Relaxed structures: Ta2W2Se7Te

In Ta2W2Se7Te, one Ta atom in 4 (next to 5 Se and 1 Te) was replaced by Sc, Fe or Nb. All runs used one cell of 24 atoms, in which the atoms and the lattice relaxed.

Ta2W2Se7Te (Pm), relaxed in r2SCAN+rVV10:
{"group": "Pm", "cell": {"a": 5.913, "b": 3.412, "c": 13.126, "beta": 90.05}, "sites": [["Se", "1a", 0.335, 0, 0.6258], ["Se", "1a", 0.3366, 0, 0.8798], ["Se", "1a", 0.6682, 0, 0.1243], ["Se", "1b", 0.1658, 0.5, 0.114], ["Se", "1b", 0.1661, 0.5, 0.3732], ["Se", "1b", 0.8292, 0.5, 0.8766], ["Se", "1b", 0.8297, 0.5, 0.6295], ["Ta", "1a", 0.3162, 0, 0.2433], ["Ta", "1b", 0.1723, 0.5, 0.753], ["Te", "1a", 0.6698, 0, 0.384], ["W", "1a", 0.6615, 0, 0.7527], ["W", "1b", 0.8494, 0.5, 0.2439]]}

Sc substituting for Ta (next to 5 Se and 1 Te) in Ta2W2Se7Te (Pm), 1 in 4, relaxed in r2SCAN+rVV10:
24
Lattice="0 -6.8579 0 5.9697 -3.4289 -0.0064 -0.0191 3.4289 13.1255" pbc="T T T"
Se 5.017 -8.604 1.48
Se 1.953 -6.858 1.549
Se 5.017 -5.112 1.48
Se 1.956 -3.429 1.698
Sc 4.038 -6.858 3.159
W 0.915 -5.275 3.198
Ta 4.137 -3.429 3.187
W 0.915 -1.583 3.198
Se 4.997 -5.113 4.901
Se 4.997 -1.745 4.901
Te 1.946 -3.429 4.968
Te 1.942 0 5.136
Se 3.942 -3.429 8.185
Se 3.941 -6.858 8.253
Se 0.991 -5.126 8.274
Se 0.991 -1.732 8.274
Ta 4.917 -5.095 9.881
W 2.032 -3.429 9.88
Ta 4.917 -1.763 9.881
W 1.964 0 9.879
Se 1.001 -1.729 11.497
Se 3.934 0 11.509
Se 1.001 1.729 11.497
Se 3.941 -3.429 11.568

Sc substituting for Ta (next to 5 Se and 1 Te) in Ta2W2Se7Te (Pm), 1 in 4, relaxed in rVV10:
24
Lattice="0 -6.9586 0 6.0516 -3.4793 -0.0056 -0.0176 3.4793 13.1948" pbc="T T T"
Se 5.079 -8.725 1.465
Se 1.986 -6.959 1.527
Se 5.079 -5.192 1.465
Se 1.982 -3.479 1.687
Sc 4.09 -6.959 3.171
W 0.924 -5.361 3.211
Ta 4.192 -3.479 3.205
W 0.924 -1.598 3.211
Se 5.058 -5.192 4.949
Se 5.058 -1.766 4.949
Te 1.968 -3.479 5.013
Te 1.972 0 5.191
Se 4.003 -6.959 8.249
Se 4 -3.479 8.239
Se 1.008 -5.216 8.293
Se 1.008 -1.743 8.293
Ta 4.995 -5.216 9.935
W 2.031 -3.479 9.934
Ta 4.995 -1.743 9.935
W 2.025 0 9.932
Se 3.999 -3.479 11.621
Se 1.018 -1.739 11.586
Se 3.994 0 11.621
Se 1.018 1.739 11.586

Fe substituting for Ta (next to 5 Se and 1 Te) in Ta2W2Se7Te (Pm), 1 in 4, spin-polarized, relaxed in r2SCAN+rVV10:
24
Lattice="0 -6.7696 0 5.8645 -3.3848 0.0068 0.0152 3.3848 13.1774" pbc="T T T"
Se 4.883 -8.433 1.552
Se 4.883 -5.107 1.552
Se 1.926 -3.385 1.602
Se 2.01 -6.77 1.681
Fe 3.993 -6.77 3.233
W 0.904 -5.091 3.202
Ta 3.962 -3.385 3.207
W 0.904 -1.678 3.202
Se 4.883 -5.091 4.889
Se 4.883 -1.679 4.889
Te 1.915 -3.385 5.074
Te 1.963 0 5.055
Se 3.918 -6.77 8.228
Se 1.013 -5.084 8.295
Se 3.916 -3.385 8.252
Se 1.013 -1.685 8.295
Ta 4.862 -5.097 9.927
W 1.995 -3.385 9.919
Ta 4.862 -1.673 9.927
W 2.023 0 9.922
Se 1.013 -1.688 11.55
Se 1.013 1.688 11.55
Se 3.907 -3.385 11.588
Se 3.909 0 11.62

Fe substituting for Ta (next to 5 Se and 1 Te) in Ta2W2Se7Te (Pm), 1 in 4, spin-polarized, relaxed in rVV10:
24
Lattice="0 -6.8557 0 5.9501 -3.4279 0.0091 0.0207 3.4279 13.129" pbc="T T T"
Se 4.926 -8.499 1.546
Se 4.926 -5.212 1.546
Se 1.96 -3.428 1.533
Se 2.078 -6.856 1.7
Fe 4.084 -6.856 3.231
W 0.919 -5.108 3.191
Ta 3.994 -3.428 3.2
W 0.919 -1.747 3.191
Se 4.927 -5.197 4.874
Se 4.927 -1.659 4.874
Te 2.056 0 5.006
Te 1.947 -3.428 5.123
Se 3.979 -6.856 8.187
Se 1.031 -5.153 8.218
Se 3.983 -3.428 8.179
Se 1.031 -1.703 8.218
Ta 4.956 -5.145 9.892
W 2.024 -3.428 9.874
Ta 4.956 -1.711 9.892
W 2.031 0 9.892
Se 3.962 -3.428 11.581
Se 1.032 -1.72 11.553
Se 3.972 0 11.6
Se 1.032 1.72 11.553

Nb substituting for Ta (next to 5 Se and 1 Te) in Ta2W2Se7Te (Pm), 1 in 4, relaxed in r2SCAN+rVV10:
24
Lattice="0 -6.8189 0 5.9085 -3.4095 0.0037 0.0081 3.4095 13.1374" pbc="T T T"
Se 4.935 -8.524 1.498
Se 4.935 -5.114 1.498
Se 1.958 -6.819 1.609
Se 1.958 -3.409 1.648
Nb 4.017 -6.819 3.201
W 0.893 -5.143 3.201
Ta 4.062 -3.409 3.195
W 0.893 -1.676 3.201
Se 4.935 -5.107 4.905
Se 4.935 -1.712 4.905
Te 1.952 -3.409 5.026
Te 1.954 0 5.063
Se 3.939 -6.819 8.18
Se 1.012 -5.132 8.275
Se 3.93 -3.409 8.261
Se 1.012 -1.687 8.275
Ta 4.891 -5.174 9.898
W 1.964 -3.409 9.893
Ta 4.891 -1.645 9.898
W 2.05 0 9.891
Se 3.924 -3.409 11.529
Se 1.015 -1.685 11.516
Se 1.015 1.685 11.516
Se 3.929 0 11.607

Nb substituting for Ta (next to 5 Se and 1 Te) in Ta2W2Se7Te (Pm), 1 in 4, relaxed in rVV10:
24
Lattice="0 -6.9185 0 5.9935 -3.4592 0.0061 0.0135 3.4592 13.1937" pbc="T T T"
Se 5.006 -8.646 1.486
Se 5.006 -5.191 1.486
Se 1.993 -6.918 1.583
Se 1.985 -3.459 1.639
Nb 4.066 -6.918 3.22
W 0.91 -5.236 3.216
Ta 4.121 -3.459 3.211
W 0.91 -1.683 3.216
Se 5.004 -5.183 4.954
Se 5.004 -1.736 4.954
Te 1.978 -3.459 5.065
Te 1.986 0 5.124
Se 3.999 -6.918 8.226
Se 3.997 -3.459 8.246
Se 1.029 -5.193 8.284
Se 1.029 -1.726 8.284
Ta 4.972 -5.205 9.94
W 2.028 -3.459 9.934
Ta 4.972 -1.714 9.94
W 2.05 0 9.934
Se 3.988 -3.459 11.626
Se 1.032 -1.724 11.591
Se 3.987 0 11.647
Se 1.032 1.724 11.591
